Co4Ni2Al9 (R3)

This crystal was modelled from Pd2Al3 (P-3m1) by replacing Pd by Co, then replacing 33.3% of the Co by Ni in an ordered pattern.

Method
VASP relaxed the cell in r2SCAN, with PBE PAW potentials (Al, Co, Ni), a 450 eV cutoff, Gaussian smearing of 0.1 eV. A copy was also relaxed with PBEsol (VASP) and the machine-learned potential PET-OMat-S.

Computing times, on virtual CPUs of a shared Intel Xeon server
Method | k-points | One run
r2SCAN (VASP) | 5×5×5 | not given
r2SCAN (GPAW) | 5×5×5 | 7.5 min on 8 CPUs
PBEsol (VASP) | 5×5×5 | not given
rMS-RPBEl (VASP) | 5×5×5 | not given
PET-OMat-S | n/a | under 1 s on 1 CPU
One run is the wall time to compute the 15-atom cell from scratch, at fixed geometry with those k-points, plus any analysis of its bands, orbitals and charges, which differs between methods.

The properties listed below are for a state with no moment on Co or Ni. The density of states is a broadened average over interpolated bands, and can be 20% or more from the value at the Fermi level itself.

Structure
The crystal is trigonal (R3). Its primitive cell in extended XYZ format, in Å:
15
Lattice="-3.9868 0 -4.8588 1.9934 3.4526 -4.8588 1.9934 -3.4526 -4.8588" pbc="T T T"
Al -0.011 -0.004 -0.035
Al 0.002 0.012 -4.894
Al 0.009 -0.007 -9.753
Al -1.993 -1.151 -6.558
Al 1.993 -1.151 -6.58
Al 0 2.302 -6.554
Al 0.026 -2.285 -7.991
Al -2.021 1.165 -7.991
Al 1.995 1.12 -7.991
Ni -1.993 -1.151 -9.01
Ni 0 2.302 -8.994
Co 1.993 -1.151 -9.019
Co -0.004 -2.289 -5.555
Co -2.002 1.141 -5.555
Co 2.006 1.148 -5.555

Stability
At 0 K, PET-OMat-S finds no imaginary vibration at the zone centre.

Properties
Property | r2SCAN | PBEsol | PET-OMat-S
Formation energy (eV/atom) | −0.475 | −0.516 | −0.505
Volume per atom (Å³) | 13.38 | 13.37 | 13.71
Bulk modulus (GPa) | n/a | n/a | 134
Density of states within 0.4 eV of E_F (states/eV per atom) | 0.61 | 0.63 | n/a

It has no band gap in r2SCAN, and the states at the Fermi level are mainly Co d. The force field EAM disagrees on the volume per atom, giving 15.56 Å³.